Relaxed structures: Ru7Ir5

The amount of Pd in Ru7Ir5 was varied, by putting it in place of one Ru atom (site 3 of 7) in cells of 48 and 12 atoms. In each cell the atoms and the lattice relaxed.

Ru7Ir5 (P3m1), relaxed in PBEsol (our DFT code):
{"group": "P3m1", "cell": {"a": 2.706, "c": 25.807}, "sites": [["Ir", "1b", "1/3", "2/3", 0.0392], ["Ir", "1b", "1/3", "2/3", 0.3737], ["Ir", "1c", "2/3", "1/3", 0.1265], ["Ir", "1c", "2/3", "1/3", 0.4609], ["Ir", "1c", "2/3", "1/3", 0.7914], ["Ru", "1b", "1/3", "2/3", 0.2099], ["Ru", "1b", "1/3", "2/3", 0.5444], ["Ru", "1b", "1/3", "2/3", 0.7068], ["Ru", "1b", "1/3", "2/3", 0.8754], ["Ru", "1c", "2/3", "1/3", 0.2903], ["Ru", "1c", "2/3", "1/3", 0.6256], ["Ru", "1c", "2/3", "1/3", 0.9558]]}

Ru7Ir5 (P3m1), relaxed in AM05 (VASP):
{"group": "P3m1", "cell": {"a": 2.697, "c": 25.712}, "sites": [["Ir", "1b", "1/3", "2/3", 0.039], ["Ir", "1b", "1/3", "2/3", 0.3736], ["Ir", "1c", "2/3", "1/3", 0.1266], ["Ir", "1c", "2/3", "1/3", 0.4611], ["Ir", "1c", "2/3", "1/3", 0.7913], ["Ru", "1b", "1/3", "2/3", 0.2101], ["Ru", "1b", "1/3", "2/3", 0.5447], ["Ru", "1b", "1/3", "2/3", 0.7066], ["Ru", "1b", "1/3", "2/3", 0.8755], ["Ru", "1c", "2/3", "1/3", 0.2902], ["Ru", "1c", "2/3", "1/3", 0.6256], ["Ru", "1c", "2/3", "1/3", 0.9556]]}

Ru7Ir5 (P3m1), relaxed in HSE06 (our DFT code):
{"group": "P3m1", "cell": {"a": 2.702, "c": 25.683}, "sites": [["Ir", "1b", "1/3", "2/3", 0.039], ["Ir", "1b", "1/3", "2/3", 0.3733], ["Ir", "1c", "2/3", "1/3", 0.1269], ["Ir", "1c", "2/3", "1/3", 0.461], ["Ir", "1c", "2/3", "1/3", 0.7916], ["Ru", "1b", "1/3", "2/3", 0.2101], ["Ru", "1b", "1/3", "2/3", 0.5446], ["Ru", "1b", "1/3", "2/3", 0.7062], ["Ru", "1b", "1/3", "2/3", 0.8757], ["Ru", "1c", "2/3", "1/3", 0.2903], ["Ru", "1c", "2/3", "1/3", 0.6255], ["Ru", "1c", "2/3", "1/3", 0.9559]]}

Ru7Ir5 (P3m1), relaxed in LDA (SIESTA):
{"group": "P3m1", "cell": {"a": 2.696, "c": 25.721}, "sites": [["Ir", "1b", "1/3", "2/3", 0.0393], ["Ir", "1b", "1/3", "2/3", 0.3737], ["Ir", "1c", "2/3", "1/3", 0.1264], ["Ir", "1c", "2/3", "1/3", 0.4608], ["Ir", "1c", "2/3", "1/3", 0.7913], ["Ru", "1b", "1/3", "2/3", 0.2098], ["Ru", "1b", "1/3", "2/3", 0.5443], ["Ru", "1b", "1/3", "2/3", 0.707], ["Ru", "1b", "1/3", "2/3", 0.8754], ["Ru", "1c", "2/3", "1/3", 0.2904], ["Ru", "1c", "2/3", "1/3", 0.6256], ["Ru", "1c", "2/3", "1/3", 0.9559]]}

Pd substituting for Ru (site 3 of 7) in Ru7Ir5 (P3m1), 3.57% Pd, relaxed in r2SCAN (our DFT code):
{"group": "P3m1", "cell": {"a": 5.438, "c": 25.908}, "sites": [["Ir", "1a", 0, 0, 0.0394], ["Ir", "1a", 0, 0, 0.3732], ["Ir", "1c", "2/3", "1/3", 0.1262], ["Ir", "1c", "2/3", "1/3", 0.4616], ["Ir", "1c", "2/3", "1/3", 0.7912], ["Ir", "3d", 0.1667, 0.3333, 0.7919], ["Ir", "3d", 0.1667, 0.3333, 0.1263], ["Ir", "3d", 0.1676, 0.3352, 0.4589], ["Ir", "3d", 0.5, 0, 0.0394], ["Ir", "3d", 0.5003, 0.0006, 0.3731], ["Pd", "1a", 0, 0, 0.5444], ["Ru", "1a", 0, 0, 0.2097], ["Ru", "1a", 0, 0, 0.7072], ["Ru", "1a", 0, 0, 0.8756], ["Ru", "1c", "2/3", "1/3", 0.2904], ["Ru", "1c", "2/3", "1/3", 0.6251], ["Ru", "1c", "2/3", "1/3", 0.9562], ["Ru", "3d", 0.0016, 0.5008, 0.5444], ["Ru", "3d", 0.1663, 0.3327, 0.2898], ["Ru", "3d", 0.1667, 0.3334, 0.9563], ["Ru", "3d", 0.167, 0.3339, 0.6272], ["Ru", "3d", 0.5003, 0.0005, 0.7072], ["Ru", "3d", 0.5003, 0.0006, 0.8761], ["Ru", "3d", 0.5004, 0.0007, 0.2095]]}

Pd substituting for Ru (site 3 of 7) in Ru7Ir5 (P3m1), 3.57% Pd, relaxed in PBEsol (our DFT code):
{"group": "P3m1", "cell": {"a": 5.416, "c": 25.81}, "sites": [["Ir", "1a", 0, 0, 0.0394], ["Ir", "1a", 0, 0, 0.3734], ["Ir", "1c", "2/3", "1/3", 0.1261], ["Ir", "1c", "2/3", "1/3", 0.4614], ["Ir", "1c", "2/3", "1/3", 0.7912], ["Ir", "3d", 0.1666, 0.3333, 0.7918], ["Ir", "3d", 0.1667, 0.3333, 0.1262], ["Ir", "3d", 0.1675, 0.3349, 0.459], ["Ir", "3d", 0.5, 0, 0.0394], ["Ir", "3d", 0.5003, 0.0005, 0.3732], ["Pd", "1a", 0, 0, 0.5444], ["Ru", "1a", 0, 0, 0.2096], ["Ru", "1a", 0, 0, 0.7072], ["Ru", "1a", 0, 0, 0.8755], ["Ru", "1c", "2/3", "1/3", 0.2905], ["Ru", "1c", "2/3", "1/3", 0.6252], ["Ru", "1c", "2/3", "1/3", 0.9562], ["Ru", "3d", 0.0014, 0.5007, 0.5443], ["Ru", "3d", 0.1664, 0.3328, 0.2899], ["Ru", "3d", 0.1667, 0.3334, 0.9563], ["Ru", "3d", 0.167, 0.3341, 0.6271], ["Ru", "3d", 0.5002, 0.0005, 0.7073], ["Ru", "3d", 0.5002, 0.0005, 0.8759], ["Ru", "3d", 0.5003, 0.0007, 0.2095]]}

Pd substituting for Ru (site 3 of 7) in Ru7Ir5 (P3m1), 14.3% Pd, relaxed in r2SCAN (our DFT code):
12
Lattice="2.7205 0 0 -1.3603 2.3561 0 0 0 26.056" pbc="T T T"
Ir 0 1.571 1.023
Ir 1.36 0.785 3.278
Ru 0 1.571 5.445
Ru 1.36 0.785 7.522
Ir 0 1.571 9.682
Ir 1.36 0.785 11.879
Pd 0 1.571 14.181
Ru 1.36 0.785 16.431
Ru 0 1.571 18.468
Ir 1.36 0.785 20.656
Ru 0 1.571 22.845
Ru 1.36 0.785 24.925

Pd substituting for Ru (site 3 of 7) in Ru7Ir5 (P3m1), 14.3% Pd, relaxed in PBEsol (our DFT code):
12
Lattice="2.7089 0 0 -1.3545 2.346 0 0 0 25.9447" pbc="T T T"
Ir 0 1.564 1.02
Ir 1.354 0.782 3.264
Ru 0 1.564 5.423
Ru 1.354 0.782 7.497
Ir 0 1.564 9.649
Ir 1.354 0.782 11.839
Pd 0 1.564 14.12
Ru 1.354 0.782 16.349
Ru 0 1.564 18.386
Ir 1.354 0.782 20.562
Ru 0 1.564 22.741
Ru 1.354 0.782 24.817

Pd substituting for Ru (site 3 of 7) in Ru7Ir5 (P3m1), 14.3% Pd, relaxed in AM05 (VASP):
12
Lattice="2.7005 0 0 -1.3502 2.3387 0 0 0 25.8567" pbc="T T T"
Ir 0 1.559 1.011
Ir 1.35 0.78 3.255
Ru 0 1.559 5.407
Ru 1.35 0.78 7.466
Ir 0 1.559 9.612
Ir 1.35 0.78 11.802
Pd 0 1.559 14.078
Ru 1.35 0.78 16.3
Ru 0 1.559 18.321
Ir 1.35 0.78 20.492
Ru 0 1.559 22.667
Ru 1.35 0.78 24.728

Pd substituting for Ru (site 3 of 7) in Ru7Ir5 (P3m1), 14.3% Pd, relaxed in HSE06 (our DFT code):
12
Lattice="2.7041 0 0 -1.352 2.3418 0 0 0 25.903" pbc="T T T"
Ir 0 1.561 1.011
Ir 1.352 0.781 3.257
Ru 0 1.561 5.407
Ru 1.352 0.781 7.461
Ir 0 1.561 9.612
Ir 1.352 0.781 11.795
Pd 0 1.561 14.102
Ru 1.352 0.781 16.356
Ru 0 1.561 18.363
Ir 1.352 0.781 20.55
Ru 0 1.561 22.724
Ru 1.352 0.781 24.781

Pd substituting for Ru (site 3 of 7) in Ru7Ir5 (P3m1), 14.3% Pd, relaxed in LDA (SIESTA):
12
Lattice="2.6974 0 0 -1.3487 2.336 0 0 0 25.8515" pbc="T T T"
Ir 0 1.557 1.017
Ir 1.349 0.779 3.254
Ru 0 1.557 5.403
Ru 1.349 0.779 7.476
Ir 0 1.557 9.621
Ir 1.349 0.779 11.806
Pd 0 1.557 14.066
Ru 1.349 0.779 16.282
Ru 0 1.557 18.318
Ir 1.349 0.779 20.486
Ru 0 1.557 22.654
Ru 1.349 0.779 24.728
